Computed properties of Ca2CrO2Cl2 (I4/mmm)

Ca2CrO2Cl2 was modelled from Ca2CuO2Cl2 (I4/mmm) by replacing Cu by Cr.

How was it computed?
VASP relaxed the cell in PBEsol, with PBE PAW potentials (O, Cl, Ca_sv, Cr_pv), a 520 eV cutoff, Gaussian smearing of 0.1 eV. That geometry also served for MS2 (VASP). A copy was also relaxed with the machine-learned potential SevenNet-0.

Computing times, on virtual CPUs of a shared server
Method | k-points | One run
PBEsol (VASP) | 10×10×10 | 2.6 min on 4 CPUs
MS2 (VASP) | 10×10×10 | 11 min on 8 CPUs
SevenNet-0 | n/a | under 1 s on 1 CPU
One run is the wall time to compute the 7-atom cell from scratch, at fixed geometry with those k-points, plus any analysis of its bands, orbitals and charges, which differs between methods.

A machine-learned potential finds that this structure, once disturbed, distorts and gains at least 24 meV per atom. Bulk Ca2CrO2Cl2 was computed with parallel spins. At its relaxed geometry under PBEsol, one antiparallel start ends about 245 meV per magnetic atom lower, so the moment, gap and stability given are not the ground state's.

Where are the atoms?
The crystal is tetragonal (I4/mmm). Its primitive cell in JSON:
{"lattice_angstrom": [[-2.765, 0.0, 2.765], [-2.765, 0.0, -2.765], [0.0, -7.3638, 2.765]], "species": ["O", "O", "Cl", "Cl", "Ca", "Ca", "Cr"], "fractional": [[0.0, 0.5, 0.0], [0.5, 0.0, 0.0], [0.1857, 0.8143, 0.6286], [0.8143, 0.1857, 0.3714], [0.3937, 0.6063, 0.2125], [0.6063, 0.3937, 0.7875], [0.0, 0.0, 0.0]]}

What does the calculation predict?
Band gap (eV): PBEsol gives 0.37, MS2 gives 1.59
Formation energy (eV/atom): PBEsol gives −2.294
Spin moment per atom (μB): PBEsol gives 0.57, MS2 gives 0.57
Volume per atom (Å³): PBEsol gives 16.09, SevenNet-0 gives 17.39

In PBEsol the valence edge is mainly Cr d; the conduction edge is mainly Cr d.

What is known of its stability?
At 0 K, SevenNet-0 finds it unstable against strain.